Relaxed structures: Cd3HgZn2Te6

Biaxial strain was applied to Cd3HgZn2Te6 in the (100) plane. Positive strain is tensile. Indices refer to the conventional cell of the ordered crystal (Cm). The atoms and the rest of the lattice relaxed, so that the only stress is the imposed one.

Cd3HgZn2Te6 (Cm), relaxed in HSE06:
{"group": "Cm", "cell": {"a": 19.818, "b": 4.535, "c": 9.079, "beta": 103.22}, "sites": [["Cd", "2a", 0.164, 0, 0.0922], ["Cd", "2a", 0.1692, 0, 0.5746], ["Cd", "2a", 0.4993, 0, 0.7437], ["Hg", "2a", 0.3337, 0.5, 0.9213], ["Te", "2a", 0.0726, 0, 0.2907], ["Te", "2a", 0.0863, 0, 0.7898], ["Te", "2a", 0.2517, 0.5, 0.1393], ["Te", "2a", 0.2569, 0.5, 0.6155], ["Te", "2a", 0.4128, 0, 0.4469], ["Te", "2a", 0.421, 0, 0.9692], ["Zn", "2a", 0.3364, 0.5, 0.4137], ["Zn", "2a", 0.4963, 0, 0.253]]}

Cd3HgZn2Te6 (Cm), relaxed in PBEsol:
{"group": "Cm", "cell": {"a": 19.553, "b": 4.489, "c": 8.984, "beta": 103.26}, "sites": [["Cd", "2a", 0.0006, 0.5, 0.2571], ["Cd", "2a", 0.3306, 0.5, 0.4264], ["Cd", "2a", 0.3364, 0.5, 0.9068], ["Hg", "2a", 0.1665, 0, 0.0784], ["Te", "2a", 0.0783, 0.5, 0.0303], ["Te", "2a", 0.0876, 0.5, 0.5537], ["Te", "2a", 0.2428, 0, 0.3854], ["Te", "2a", 0.2486, 0, 0.8596], ["Te", "2a", 0.4132, 0.5, 0.2103], ["Te", "2a", 0.4283, 0.5, 0.709], ["Zn", "2a", 0.0038, 0.5, 0.7465], ["Zn", "2a", 0.1634, 0, 0.5864]]}

Cd3HgZn2Te6 (Cm), relaxed in r2SCAN:
{"group": "Cm", "cell": {"a": 19.756, "b": 4.527, "c": 9.072, "beta": 103.25}, "sites": [["Cd", "2a", 0.0007, 0.5, 0.2573], ["Cd", "2a", 0.3305, 0.5, 0.4264], ["Cd", "2a", 0.3366, 0.5, 0.9067], ["Hg", "2a", 0.1665, 0, 0.0781], ["Te", "2a", 0.0782, 0.5, 0.03], ["Te", "2a", 0.0875, 0.5, 0.5541], ["Te", "2a", 0.2424, 0, 0.3857], ["Te", "2a", 0.2485, 0, 0.8591], ["Te", "2a", 0.4131, 0.5, 0.2102], ["Te", "2a", 0.4284, 0.5, 0.7089], ["Zn", "2a", 0.0041, 0.5, 0.7468], ["Zn", "2a", 0.1634, 0, 0.5867]]}

Cd3HgZn2Te6 (Cm), relaxed in HISS:
{"group": "Cm", "cell": {"a": 19.713, "b": 4.504, "c": 9.023, "beta": 103.21}, "sites": [["Cd", "2a", 0.0009, 0.5, 0.2562], ["Cd", "2a", 0.3308, 0.5, 0.4253], ["Cd", "2a", 0.336, 0.5, 0.9078], ["Hg", "2a", 0.1665, 0, 0.0789], ["Te", "2a", 0.0792, 0.5, 0.0306], ["Te", "2a", 0.0872, 0.5, 0.5533], ["Te", "2a", 0.2429, 0, 0.3844], ["Te", "2a", 0.2482, 0, 0.8606], ["Te", "2a", 0.4137, 0.5, 0.2101], ["Te", "2a", 0.4274, 0.5, 0.7093], ["Zn", "2a", 0.0037, 0.5, 0.7471], ["Zn", "2a", 0.1635, 0, 0.5863]]}

Cd3HgZn2Te6 (Cm), +1% biaxial strain in the (100) plane, relaxed in HSE06:
{"group": "Cm", "cell": {"a": 19.599, "b": 4.58, "c": 9.17, "beta": 103.51}, "sites": [["Cd", "2a", 0.0007, 0.5, 0.2564], ["Cd", "2a", 0.3308, 0.5, 0.4252], ["Cd", "2a", 0.336, 0.5, 0.9081], ["Hg", "2a", 0.1661, 0, 0.0785], ["Te", "2a", 0.0789, 0.5, 0.0307], ["Te", "2a", 0.0873, 0.5, 0.5531], ["Te", "2a", 0.243, 0, 0.3842], ["Te", "2a", 0.2484, 0, 0.861], ["Te", "2a", 0.4137, 0.5, 0.2101], ["Te", "2a", 0.4275, 0.5, 0.7094], ["Zn", "2a", 0.0037, 0.5, 0.7469], ["Zn", "2a", 0.1638, 0, 0.5863]]}

Cd3HgZn2Te6 (Cm), +1% biaxial strain in the (100) plane, relaxed in PBEsol:
{"group": "Cm", "cell": {"a": 19.325, "b": 4.534, "c": 9.074, "beta": 103.56}, "sites": [["Cd", "2a", 0.0005, 0.5, 0.2572], ["Cd", "2a", 0.3306, 0.5, 0.4261], ["Cd", "2a", 0.3365, 0.5, 0.9071], ["Hg", "2a", 0.1662, 0, 0.0783], ["Te", "2a", 0.0781, 0.5, 0.0302], ["Te", "2a", 0.0876, 0.5, 0.5537], ["Te", "2a", 0.2427, 0, 0.3851], ["Te", "2a", 0.2487, 0, 0.86], ["Te", "2a", 0.4132, 0.5, 0.2101], ["Te", "2a", 0.4284, 0.5, 0.7092], ["Zn", "2a", 0.0039, 0.5, 0.7465], ["Zn", "2a", 0.1636, 0, 0.5865]]}

Cd3HgZn2Te6 (Cm), +1% biaxial strain in the (100) plane, relaxed in r2SCAN:
{"group": "Cm", "cell": {"a": 19.529, "b": 4.572, "c": 9.163, "beta": 103.54}, "sites": [["Cd", "2a", 0.1634, 0, 0.093], ["Cd", "2a", 0.1695, 0, 0.5738], ["Cd", "2a", 0.4994, 0, 0.7427], ["Hg", "2a", 0.3337, 0.5, 0.9221], ["Te", "2a", 0.0715, 0, 0.2909], ["Te", "2a", 0.0869, 0, 0.7898], ["Te", "2a", 0.2514, 0.5, 0.1406], ["Te", "2a", 0.2576, 0.5, 0.6146], ["Te", "2a", 0.4124, 0, 0.4459], ["Te", "2a", 0.4219, 0, 0.9702], ["Zn", "2a", 0.3364, 0.5, 0.4133], ["Zn", "2a", 0.4958, 0, 0.2532]]}

Cd3HgZn2Te6 (Cm), +1% biaxial strain in the (100) plane, relaxed in HISS:
{"group": "Cm", "cell": {"a": 19.497, "b": 4.55, "c": 9.113, "beta": 103.5}, "sites": [["Cd", "2a", 0.164, 0, 0.0919], ["Cd", "2a", 0.1692, 0, 0.5749], ["Cd", "2a", 0.4991, 0, 0.7438], ["Hg", "2a", 0.3338, 0.5, 0.9213], ["Te", "2a", 0.0725, 0, 0.2906], ["Te", "2a", 0.0863, 0, 0.7899], ["Te", "2a", 0.2518, 0.5, 0.139], ["Te", "2a", 0.2571, 0.5, 0.6159], ["Te", "2a", 0.4128, 0, 0.4467], ["Te", "2a", 0.4209, 0, 0.9694], ["Zn", "2a", 0.3363, 0.5, 0.4136], ["Zn", "2a", 0.4963, 0, 0.2529]]}

Cd3HgZn2Te6 (Cm), +2% biaxial strain in the (100) plane, relaxed in HSE06:
{"group": "Cm", "cell": {"a": 19.378, "b": 4.626, "c": 9.26, "beta": 103.8}, "sites": [["Cd", "2a", 0.0006, 0.5, 0.2565], ["Cd", "2a", 0.3308, 0.5, 0.425], ["Cd", "2a", 0.3361, 0.5, 0.9083], ["Hg", "2a", 0.1658, 0, 0.0784], ["Te", "2a", 0.0788, 0.5, 0.0306], ["Te", "2a", 0.0874, 0.5, 0.5532], ["Te", "2a", 0.243, 0, 0.3839], ["Te", "2a", 0.2485, 0, 0.8614], ["Te", "2a", 0.4137, 0.5, 0.21], ["Te", "2a", 0.4275, 0.5, 0.7095], ["Zn", "2a", 0.0038, 0.5, 0.7469], ["Zn", "2a", 0.1641, 0, 0.5864]]}

Cd3HgZn2Te6 (Cm), +2% biaxial strain in the (100) plane, relaxed in PBEsol:
{"group": "Cm", "cell": {"a": 19.093, "b": 4.579, "c": 9.164, "beta": 103.87}, "sites": [["Cd", "2a", 0.1635, 0, 0.0926], ["Cd", "2a", 0.1694, 0, 0.5742], ["Cd", "2a", 0.4995, 0, 0.7428], ["Hg", "2a", 0.3341, 0.5, 0.9218], ["Te", "2a", 0.0716, 0, 0.2906], ["Te", "2a", 0.0868, 0, 0.79], ["Te", "2a", 0.2513, 0.5, 0.1396], ["Te", "2a", 0.2574, 0.5, 0.6152], ["Te", "2a", 0.4123, 0, 0.4462], ["Te", "2a", 0.422, 0, 0.9699], ["Zn", "2a", 0.3362, 0.5, 0.4135], ["Zn", "2a", 0.496, 0, 0.2536]]}

Cd3HgZn2Te6 (Cm), +2% biaxial strain in the (100) plane, relaxed in r2SCAN:
{"group": "Cm", "cell": {"a": 19.298, "b": 4.617, "c": 9.254, "beta": 103.85}, "sites": [["Cd", "2a", 0.0006, 0.5, 0.2574], ["Cd", "2a", 0.3304, 0.5, 0.426], ["Cd", "2a", 0.3367, 0.5, 0.9073], ["Hg", "2a", 0.1659, 0, 0.0777], ["Te", "2a", 0.078, 0.5, 0.0297], ["Te", "2a", 0.0877, 0.5, 0.5542], ["Te", "2a", 0.2423, 0, 0.3851], ["Te", "2a", 0.2487, 0, 0.8598], ["Te", "2a", 0.4131, 0.5, 0.2101], ["Te", "2a", 0.4286, 0.5, 0.7092], ["Zn", "2a", 0.0043, 0.5, 0.7467], ["Zn", "2a", 0.1638, 0, 0.5868]]}

Cd3HgZn2Te6 (Cm), +2% biaxial strain in the (100) plane, relaxed in HISS:
{"group": "Cm", "cell": {"a": 19.277, "b": 4.595, "c": 9.203, "beta": 103.79}, "sites": [["Cd", "2a", 0.0008, 0.5, 0.2563], ["Cd", "2a", 0.3308, 0.5, 0.4249], ["Cd", "2a", 0.336, 0.5, 0.9083], ["Hg", "2a", 0.166, 0, 0.0786], ["Te", "2a", 0.079, 0.5, 0.0305], ["Te", "2a", 0.0873, 0.5, 0.5533], ["Te", "2a", 0.2428, 0, 0.3838], ["Te", "2a", 0.2483, 0, 0.8613], ["Te", "2a", 0.4137, 0.5, 0.21], ["Te", "2a", 0.4275, 0.5, 0.7096], ["Zn", "2a", 0.0038, 0.5, 0.747], ["Zn", "2a", 0.1639, 0, 0.5864]]}

Cd3HgZn2Te6 (Cm), +3% biaxial strain in the (100) plane, relaxed in HSE06:
{"group": "Cm", "cell": {"a": 19.154, "b": 4.671, "c": 9.351, "beta": 104.11}, "sites": [["Cd", "2a", 0.0006, 0.5, 0.2566], ["Cd", "2a", 0.3307, 0.5, 0.4248], ["Cd", "2a", 0.3361, 0.5, 0.9084], ["Hg", "2a", 0.1654, 0, 0.0782], ["Te", "2a", 0.0787, 0.5, 0.0305], ["Te", "2a", 0.0875, 0.5, 0.5532], ["Te", "2a", 0.2429, 0, 0.3836], ["Te", "2a", 0.2486, 0, 0.8617], ["Te", "2a", 0.4137, 0.5, 0.2099], ["Te", "2a", 0.4276, 0.5, 0.7097], ["Zn", "2a", 0.0039, 0.5, 0.7468], ["Zn", "2a", 0.1643, 0, 0.5865]]}

Cd3HgZn2Te6 (Cm), +3% biaxial strain in the (100) plane, relaxed in PBEsol:
{"group": "Cm", "cell": {"a": 18.856, "b": 4.624, "c": 9.254, "beta": 104.19}, "sites": [["Cd", "2a", 0.0004, 0.5, 0.2573], ["Cd", "2a", 0.3306, 0.5, 0.4255], ["Cd", "2a", 0.3365, 0.5, 0.9076], ["Hg", "2a", 0.1655, 0, 0.0781], ["Te", "2a", 0.0778, 0.5, 0.03], ["Te", "2a", 0.0879, 0.5, 0.5538], ["Te", "2a", 0.2426, 0, 0.3844], ["Te", "2a", 0.2488, 0, 0.8608], ["Te", "2a", 0.4132, 0.5, 0.2099], ["Te", "2a", 0.4285, 0.5, 0.7096], ["Zn", "2a", 0.0041, 0.5, 0.7463], ["Zn", "2a", 0.164, 0, 0.5866]]}

Cd3HgZn2Te6 (Cm), +3% biaxial strain in the (100) plane, relaxed in r2SCAN:
{"group": "Cm", "cell": {"a": 19.063, "b": 4.663, "c": 9.345, "beta": 104.17}, "sites": [["Cd", "2a", 0.1633, 0, 0.0925], ["Cd", "2a", 0.1696, 0, 0.5743], ["Cd", "2a", 0.4995, 0, 0.7424], ["Hg", "2a", 0.3344, 0.5, 0.9226], ["Te", "2a", 0.0714, 0, 0.2906], ["Te", "2a", 0.0869, 0, 0.79], ["Te", "2a", 0.2512, 0.5, 0.1399], ["Te", "2a", 0.2578, 0.5, 0.6152], ["Te", "2a", 0.4122, 0, 0.4457], ["Te", "2a", 0.4222, 0, 0.9704], ["Zn", "2a", 0.3359, 0.5, 0.4131], ["Zn", "2a", 0.4956, 0, 0.2534]]}

Cd3HgZn2Te6 (Cm), +3% biaxial strain in the (100) plane, relaxed in HISS:
{"group": "Cm", "cell": {"a": 19.055, "b": 4.64, "c": 9.294, "beta": 104.1}, "sites": [["Cd", "2a", 0.0008, 0.5, 0.2564], ["Cd", "2a", 0.3308, 0.5, 0.4247], ["Cd", "2a", 0.3361, 0.5, 0.9085], ["Hg", "2a", 0.1656, 0, 0.0784], ["Te", "2a", 0.0789, 0.5, 0.0304], ["Te", "2a", 0.0874, 0.5, 0.5533], ["Te", "2a", 0.2428, 0, 0.3836], ["Te", "2a", 0.2484, 0, 0.8617], ["Te", "2a", 0.4137, 0.5, 0.2099], ["Te", "2a", 0.4275, 0.5, 0.7097], ["Zn", "2a", 0.004, 0.5, 0.7469], ["Zn", "2a", 0.1641, 0, 0.5865]]}

Cd3HgZn2Te6 (Cm), +3% biaxial strain in the (100) plane, other dimensions held, relaxed in HSE06:
{"group": "Cm", "cell": {"a": 19.849, "b": 4.671, "c": 9.351, "beta": 103.6}, "sites": [["Cd", "2a", 0.0005, 0.5, 0.2562], ["Cd", "2a", 0.3311, 0.5, 0.4247], ["Cd", "2a", 0.3356, 0.5, 0.9085], ["Hg", "2a", 0.1652, 0, 0.0784], ["Te", "2a", 0.079, 0.5, 0.0307], ["Te", "2a", 0.0873, 0.5, 0.5529], ["Te", "2a", 0.2434, 0, 0.3837], ["Te", "2a", 0.2483, 0, 0.8619], ["Te", "2a", 0.4141, 0.5, 0.2099], ["Te", "2a", 0.427, 0.5, 0.7097], ["Zn", "2a", 0.0039, 0.5, 0.747], ["Zn", "2a", 0.1646, 0, 0.5866]]}

Cd3HgZn2Te6 (Cm), +3% biaxial strain in the (100) plane, other dimensions held, relaxed in PBEsol:
{"group": "Cm", "cell": {"a": 19.584, "b": 4.624, "c": 9.254, "beta": 103.65}, "sites": [["Cd", "2a", 0.0004, 0.5, 0.2567], ["Cd", "2a", 0.331, 0.5, 0.4255], ["Cd", "2a", 0.336, 0.5, 0.9077], ["Hg", "2a", 0.1654, 0, 0.0784], ["Te", "2a", 0.0783, 0.5, 0.0301], ["Te", "2a", 0.0876, 0.5, 0.5533], ["Te", "2a", 0.2432, 0, 0.3846], ["Te", "2a", 0.2484, 0, 0.8609], ["Te", "2a", 0.4136, 0.5, 0.2098], ["Te", "2a", 0.4278, 0.5, 0.7097], ["Zn", "2a", 0.0041, 0.5, 0.7466], ["Zn", "2a", 0.1644, 0, 0.5867]]}

Cd3HgZn2Te6 (Cm), +3% biaxial strain in the (100) plane, other dimensions held, relaxed in r2SCAN:
{"group": "Cm", "cell": {"a": 19.787, "b": 4.663, "c": 9.345, "beta": 103.63}, "sites": [["Cd", "2a", 0.1638, 0, 0.0926], ["Cd", "2a", 0.1692, 0, 0.5743], ["Cd", "2a", 0.4996, 0, 0.7429], ["Hg", "2a", 0.3347, 0.5, 0.9222], ["Te", "2a", 0.072, 0, 0.2905], ["Te", "2a", 0.0865, 0, 0.7901], ["Te", "2a", 0.2516, 0.5, 0.1398], ["Te", "2a", 0.2572, 0.5, 0.6149], ["Te", "2a", 0.4124, 0, 0.4462], ["Te", "2a", 0.4219, 0, 0.9703], ["Zn", "2a", 0.3355, 0.5, 0.413], ["Zn", "2a", 0.4956, 0, 0.2533]]}

Cd3HgZn2Te6 (Cm), +3% biaxial strain in the (100) plane, other dimensions held, relaxed in HISS:
{"group": "Cm", "cell": {"a": 19.744, "b": 4.64, "c": 9.294, "beta": 103.59}, "sites": [["Cd", "2a", 0.0007, 0.5, 0.256], ["Cd", "2a", 0.3311, 0.5, 0.4246], ["Cd", "2a", 0.3356, 0.5, 0.9086], ["Hg", "2a", 0.1654, 0, 0.0785], ["Te", "2a", 0.0792, 0.5, 0.0306], ["Te", "2a", 0.0872, 0.5, 0.553], ["Te", "2a", 0.2432, 0, 0.3836], ["Te", "2a", 0.2481, 0, 0.8618], ["Te", "2a", 0.4141, 0.5, 0.2098], ["Te", "2a", 0.427, 0.5, 0.7097], ["Zn", "2a", 0.004, 0.5, 0.7472], ["Zn", "2a", 0.1645, 0, 0.5866]]}
